Relaxed structures: Zr2PdAl3

In Zr2PdAl3, one Pd atom in 6 was replaced by Li or Au. All runs used one cell of 36 atoms, in which the atoms and the lattice relaxed.

Zr2PdAl3 (P63/mmc), relaxed in r2SCAN+D3(BJ)-ATM+SOC:
{"group": "P6_3/mmc", "cell": {"a": 5.335, "c": 8.324}, "sites": [["Al", "6h", 0.1695, 0.339, 0.75], ["Pd", "2a", 0, 0, 0], ["Zr", "4f", "1/3", "2/3", 0.0689]]}

Zr2PdAl3 (P63/mmc), relaxed in HISS:
{"group": "P6_3/mmc", "cell": {"a": 5.332, "c": 8.381}, "sites": [["Al", "6h", 0.1695, 0.3389, 0.75], ["Pd", "2a", 0, 0, 0], ["Zr", "4f", "1/3", "2/3", 0.0689]]}

Zr2PdAl3 (P63/mmc), relaxed in HSE06:
{"group": "P6_3/mmc", "cell": {"a": 5.347, "c": 8.36}, "sites": [["Al", "6h", 0.1696, 0.3391, 0.25], ["Pd", "2a", 0, 0, 0], ["Zr", "4f", "1/3", "2/3", 0.5692]]}

Li substituting for Pd in Zr2PdAl3 (P63/mmc), 1 in 6, relaxed in r2SCAN:
{"group": "R-3", "cell": {"a": 9.284, "c": 25.079}, "sites": [["Al", "18f", 0.0003, 0.8289, 0.9159], ["Al", "18f", 0.0005, 0.8315, 0.2499], ["Al", "18f", 0.0007, 0.1693, 0.4167], ["Li", "3a", 0, 0, 0], ["Pd", "3b", 0, 0, 0.5], ["Pd", "6c", 0, 0, 0.1664], ["Pd", "6c", 0, 0, 0.3332], ["Zr", "18f", 0.0001, 0.3348, 0.977], ["Zr", "18f", 0.0009, 0.6686, 0.1439]]}

Li substituting for Pd in Zr2PdAl3 (P63/mmc), 1 in 6, relaxed in PBEsol:
{"group": "R-3", "cell": {"a": 9.25, "c": 24.783}, "sites": [["Al", "18f", 0.0002, 0.1715, 0.916], ["Al", "18f", 0.0003, 0.1692, 0.2498], ["Al", "18f", 0.0005, 0.831, 0.4167], ["Li", "3a", 0, 0, 0], ["Pd", "3b", 0, 0, 0.5], ["Pd", "6c", 0, 0, 0.1664], ["Pd", "6c", 0, 0, 0.3333], ["Zr", "18f", 0, 0.6651, 0.9768], ["Zr", "18f", 0.0008, 0.3322, 0.1436]]}

Li substituting for Pd in Zr2PdAl3 (P63/mmc), 1 in 6, relaxed in r2SCAN+D3(BJ)-ATM+SOC:
{"group": "R-3", "cell": {"a": 9.25, "c": 24.992}, "sites": [["Al", "18f", 0.0003, 0.829, 0.916], ["Al", "18f", 0.0005, 0.8314, 0.2499], ["Al", "18f", 0.0007, 0.1694, 0.4167], ["Li", "3a", 0, 0, 0], ["Pd", "3b", 0, 0, 0.5], ["Pd", "6c", 0, 0, 0.1663], ["Pd", "6c", 0, 0, 0.3332], ["Zr", "18f", 0.0001, 0.3347, 0.977], ["Zr", "18f", 0.0009, 0.6686, 0.1439]]}

Li substituting for Pd in Zr2PdAl3 (P63/mmc), 1 in 6, relaxed in HISS:
{"group": "R-3", "cell": {"a": 9.249, "c": 25.152}, "sites": [["Al", "18f", 0.0003, 0.1717, 0.916], ["Al", "18f", 0.0009, 0.169, 0.2499], ["Al", "18f", 0.0011, 0.8318, 0.4166], ["Li", "3a", 0, 0, 0], ["Pd", "3b", 0, 0, 0.5], ["Pd", "6c", 0, 0, 0.1663], ["Pd", "6c", 0, 0, 0.3332], ["Zr", "18f", 0.0003, 0.6654, 0.9769], ["Zr", "18f", 0.001, 0.3322, 0.144]]}

Li substituting for Pd in Zr2PdAl3 (P63/mmc), 1 in 6, relaxed in HSE06:
{"group": "R-3", "cell": {"a": 9.273, "c": 25.092}, "sites": [["Al", "18f", 0.0003, 0.8286, 0.9159], ["Al", "18f", 0.0007, 0.8317, 0.2499], ["Al", "18f", 0.001, 0.1694, 0.4166], ["Li", "3a", 0, 0, 0], ["Pd", "3b", 0, 0, 0.5], ["Pd", "6c", 0, 0, 0.1663], ["Pd", "6c", 0, 0, 0.3332], ["Zr", "18f", 0.0002, 0.3349, 0.9769], ["Zr", "18f", 0.001, 0.6688, 0.1439]]}

Au substituting for Pd in Zr2PdAl3 (P63/mmc), 1 in 6, relaxed in r2SCAN:
{"group": "R-3", "cell": {"a": 9.275, "c": 25.131}, "sites": [["Al", "18f", 0.0001, 0.1711, 0.9149], ["Al", "18f", 0.0002, 0.1693, 0.2502], ["Al", "18f", 0.0003, 0.831, 0.4165], ["Au", "3a", 0, 0, 0], ["Pd", "3b", 0, 0, 0.5], ["Pd", "6c", 0, 0, 0.1668], ["Pd", "6c", 0, 0, 0.3333], ["Zr", "18f", 0.0001, 0.6664, 0.977], ["Zr", "18f", 0.0003, 0.6662, 0.1898]]}

Au substituting for Pd in Zr2PdAl3 (P63/mmc), 1 in 6, relaxed in PBEsol:
{"group": "R-3", "cell": {"a": 9.242, "c": 24.845}, "sites": [["Al", "18f", 0.0001, 0.1714, 0.9149], ["Al", "18f", 0.0003, 0.1696, 0.2502], ["Al", "18f", 0.0003, 0.8308, 0.4165], ["Au", "3a", 0, 0, 0], ["Pd", "3b", 0, 0, 0.5], ["Pd", "6c", 0, 0, 0.1669], ["Pd", "6c", 0, 0, 0.3333], ["Zr", "18f", 0, 0.6665, 0.9768], ["Zr", "18f", 0.0004, 0.6674, 0.5234]]}

Au substituting for Pd in Zr2PdAl3 (P63/mmc), 1 in 6, relaxed in r2SCAN+D3(BJ)-ATM+SOC:
{"group": "R-3", "cell": {"a": 9.241, "c": 25.046}, "sites": [["Al", "18f", 0.0001, 0.171, 0.915], ["Al", "18f", 0.0002, 0.1694, 0.2502], ["Al", "18f", 0.0003, 0.8309, 0.4165], ["Au", "3a", 0, 0, 0], ["Pd", "3b", 0, 0, 0.5], ["Pd", "6c", 0, 0, 0.1668], ["Pd", "6c", 0, 0, 0.3333], ["Zr", "18f", 0.0001, 0.6668, 0.3104], ["Zr", "18f", 0.0003, 0.6662, 0.1898]]}

Au substituting for Pd in Zr2PdAl3 (P63/mmc), 1 in 6, relaxed in HISS:
{"group": "R-3", "cell": {"a": 9.24, "c": 25.195}, "sites": [["Al", "18f", 0, 0.8289, 0.9148], ["Al", "18f", 0.0003, 0.831, 0.2502], ["Al", "18f", 0.0003, 0.1692, 0.4165], ["Au", "3a", 0, 0, 0], ["Pd", "3b", 0, 0, 0.5], ["Pd", "6c", 0, 0, 0.1669], ["Pd", "6c", 0, 0, 0.3333], ["Zr", "18f", 0, 0.3334, 0.6436], ["Zr", "18f", 0.0003, 0.3341, 0.1899]]}

Au substituting for Pd in Zr2PdAl3 (P63/mmc), 1 in 6, relaxed in HSE06:
{"group": "R-3", "cell": {"a": 9.264, "c": 25.148}, "sites": [["Al", "18f", 0, 0.8288, 0.9147], ["Al", "18f", 0.0003, 0.8309, 0.2502], ["Al", "18f", 0.0003, 0.1693, 0.4165], ["Au", "3a", 0, 0, 0], ["Pd", "3b", 0, 0, 0.5], ["Pd", "6c", 0, 0, 0.1669], ["Pd", "6c", 0, 0, 0.3333], ["Zr", "18f", 0, 0.3332, 0.3102], ["Zr", "18f", 0.0004, 0.3342, 0.1899]]}
